CrCo5 (P-62m)

CrCo5 was derived from CrIr5 (P-62m) by replacing Ir by Co.

How was it computed?
Structure relaxed by r2SCAN in the program VASP. Relaxed separately: the machine-learned potential PET-OMat-S.

Computing times, on virtual CPUs of a shared Intel Xeon server
Method | k-points | One run
r2SCAN (VASP) | 9×9×9 | 2.7 min on 8 CPUs
RPA@PBEsol (VASP) | n/a | 83 min on 16 CPUs
PET-OMat-S | n/a | under 1 s on 1 CPU
One run is the wall time to compute the 6-atom cell from scratch, at fixed geometry with those k-points, plus any analysis of its bands, orbitals and charges, which differs between methods. The RPA's time for a cell covers about twenty starts of its program, on the primitive cell and several k-meshes, which count as one run.

r2SCAN tends to overstate a metal's moments. The spins were started parallel, and another order may lie lower.

Where are the atoms?
The crystal is hexagonal (P-62m). Its primitive cell in POSCAR format:
CrCo5
1.0
4.363 0 0
-2.1815 3.7785 0
0 0 3.9937
Cr Co
1 5
Direct
0 0 0
0.3333 0.6667 0
0.6667 0.3333 0
0.3452 0 0.5
0.6548 0.6548 0.5
0 0.3452 0.5

What does the calculation predict?
Property | Method and value
Formation energy (eV/atom) | PET-OMat-S gives 0.031
Volume per atom (Å³) | PET-OMat-S gives 10.80
Bulk modulus (GPa) | PET-OMat-S gives 143

r2SCAN in the program GPAW has no result, as it didn't converge within the allowed steps.

What is known of its stability?
At 0 K, PET-OMat-S finds no imaginary vibration in a supercell of 48 atoms. In r2SCAN it is unstable against its elements. The RPA's numerical error is about 5 meV per atom in a crystal with a clear gap and 15 in one without (40 in a magnetic metal), or at times three times that, so it doesn't resolve smaller differences. Its formation energies count from magnetic elements whose own energies can be 0.1 to 0.2 eV per atom off. In RPA@PBEsol (VASP), at the r2SCAN geometry and so with some strain energy, this crystal's formation energy from the elements is 0.041 eV/atom.